Relaxed structures: HfTiN2

One point defect at a time was put into HfTiN2: N vacancy; Ti vacancy; Hf vacancy. The perfect cell has 32 atoms. Its lattice was held, and the atoms relaxed.

HfTiN2 (I41/amd), relaxed in PBEsol (VASP):
{"group": "I4_1/amd", "origin": 2, "cell": {"a": 4.374, "c": 8.721}, "sites": [["Hf", "4b", 0, 0.25, 0.375], ["N", "8e", 0, 0.25, 0.1229], ["Ti", "4a", 0, 0.25, 0.875]]}

A neutral N vacancy in HfTiN2 (I41/amd), 32-atom cell, relaxed in r2SCAN (VASP):
31
Lattice="4.3997 -4.3997 0 4.3997 4.3997 0 0 -4.3997 8.7851" pbc="T T T"
Ti 4.4 -4.4 0.002
N 4.4 -2.202 0.019
N 4.4 2.202 0.019
Ti 4.4 0 0.066
N 4.4 -4.4 2.199
N 2.2 -2.2 2.196
Ti 4.4 -2.189 2.187
N 6.6 -2.2 2.196
Hf 2.197 0 2.2
N 4.4 0 2.187
Hf 6.602 0 2.2
Ti 4.4 2.189 2.187
Hf 4.4 -4.4 4.376
N 4.4 -2.194 4.357
N 2.209 0 4.387
Hf 4.4 0 4.381
N 6.591 0 4.387
N 4.4 2.194 4.357
Ti 2.2 -2.2 4.458
Ti 6.6 -2.2 4.458
Hf 4.4 -6.599 6.581
Ti 2.154 -4.4 6.57
Ti 6.646 -4.4 6.57
N 2.2 -2.2 6.587
Hf 4.4 -2.201 6.581
N 6.6 -2.2 6.587
N 4.4 0 6.603
Hf 2.2 -2.2 8.748
Hf 6.6 -2.2 8.748
N 2.192 -4.4 8.78
N 6.607 -4.4 8.78

A neutral N vacancy in HfTiN2 (I41/amd), 32-atom cell, relaxed in PBEsol (VASP):
31
Lattice="4.3738 -4.3738 0 4.3738 4.3738 0 0 -4.3738 8.7207" pbc="T T T"
Ti 4.374 -4.374 0.008
N 4.374 -2.182 0.023
N 4.374 2.182 0.023
Ti 4.374 0 0.087
N 4.374 -4.374 2.172
N 2.187 -2.187 2.194
Ti 4.374 -2.177 2.173
N 6.561 -2.187 2.194
Hf 2.185 0 2.182
N 4.374 0 2.161
Hf 6.563 0 2.182
Ti 4.374 2.177 2.173
Hf 4.374 -4.374 4.329
N 4.374 -2.187 4.325
Hf 4.374 0 4.343
N 4.374 2.187 4.325
N 2.184 -4.374 4.373
N 6.563 -4.374 4.373
Ti 2.187 -2.187 4.409
Ti 6.561 -2.187 4.409
Hf 4.374 -6.571 6.534
Ti 2.111 -4.374 6.53
Ti 6.637 -4.374 6.53
N 2.187 -2.187 6.524
Hf 4.374 -2.177 6.534
N 6.561 -2.187 6.524
N 4.374 0 6.561
N 2.187 -4.374 8.7
N 6.56 -4.374 8.7
Hf 2.187 -2.187 8.69
Hf 6.561 -2.187 8.69

A neutral Ti vacancy in HfTiN2 (I41/amd), 32-atom cell, relaxed in r2SCAN (VASP):
{"group": "I-42m", "cell": {"a": 6.222, "c": 17.57}, "sites": [["Hf", "4c", 0, 0.5, 0], ["Hf", "4e", 0, 0, 0.2529], ["Hf", "8i", 0.2429, 0.2429, 0.8782], ["N", "4e", 0, 0, 0.13], ["N", "4e", 0, 0, 0.3772], ["N", "8h", 0, 0.5, 0.1254], ["N", "8i", 0.2399, 0.2399, 0.5004], ["N", "8i", 0.2499, 0.2499, 0.2503], ["Ti", "2b", 0, 0, 0.5], ["Ti", "4d", 0, 0.5, 0.25], ["Ti", "8i", 0.2476, 0.2476, 0.6226]]}

A neutral Ti vacancy in HfTiN2 (I41/amd), 32-atom cell, relaxed in PBEsol (VASP):
{"group": "I-42m", "cell": {"a": 6.185, "c": 17.441}, "sites": [["Hf", "4c", 0, 0.5, 0], ["Hf", "4e", 0, 0, 0.2528], ["Hf", "8i", 0.244, 0.244, 0.8779], ["N", "4e", 0, 0, 0.1289], ["N", "4e", 0, 0, 0.3778], ["N", "8h", 0, 0.5, 0.126], ["N", "8i", 0.2404, 0.2404, 0.5012], ["N", "8i", 0.25, 0.25, 0.2496], ["Ti", "2b", 0, 0, 0.5], ["Ti", "4d", 0, 0.5, 0.25], ["Ti", "8i", 0.249, 0.249, 0.6227]]}

A neutral Hf vacancy in HfTiN2 (I41/amd), 32-atom cell, relaxed in r2SCAN (VASP):
{"group": "I-42m", "cell": {"a": 6.222, "c": 17.57}, "sites": [["Hf", "2a", 0, 0, 0], ["Hf", "4d", 0, 0.5, 0.25], ["Hf", "8i", 0.2408, 0.2408, 0.3805], ["N", "4e", 0, 0, 0.124], ["N", "4e", 0, 0, 0.3697], ["N", "8h", 0, 0.5, 0.1241], ["N", "8i", 0.2456, 0.2456, 0.0016], ["N", "8i", 0.2498, 0.2498, 0.7503], ["Ti", "4c", 0, 0.5, 0], ["Ti", "4e", 0, 0, 0.2468], ["Ti", "8i", 0.2449, 0.2449, 0.6202]]}

A neutral Hf vacancy in HfTiN2 (I41/amd), 32-atom cell, relaxed in PBEsol (VASP):
{"group": "I-42m", "cell": {"a": 6.185, "c": 17.441}, "sites": [["Hf", "2a", 0, 0, 0], ["Hf", "4d", 0, 0.5, 0.25], ["Hf", "8i", 0.2418, 0.2418, 0.38], ["N", "4e", 0, 0, 0.1244], ["N", "4e", 0, 0, 0.37], ["N", "8h", 0, 0.5, 0.1236], ["N", "8i", 0.2471, 0.2471, 0.0022], ["N", "8i", 0.2499, 0.2499, 0.7498], ["Ti", "4c", 0, 0.5, 0], ["Ti", "4e", 0, 0, 0.247], ["Ti", "8i", 0.2449, 0.2449, 0.6208]]}
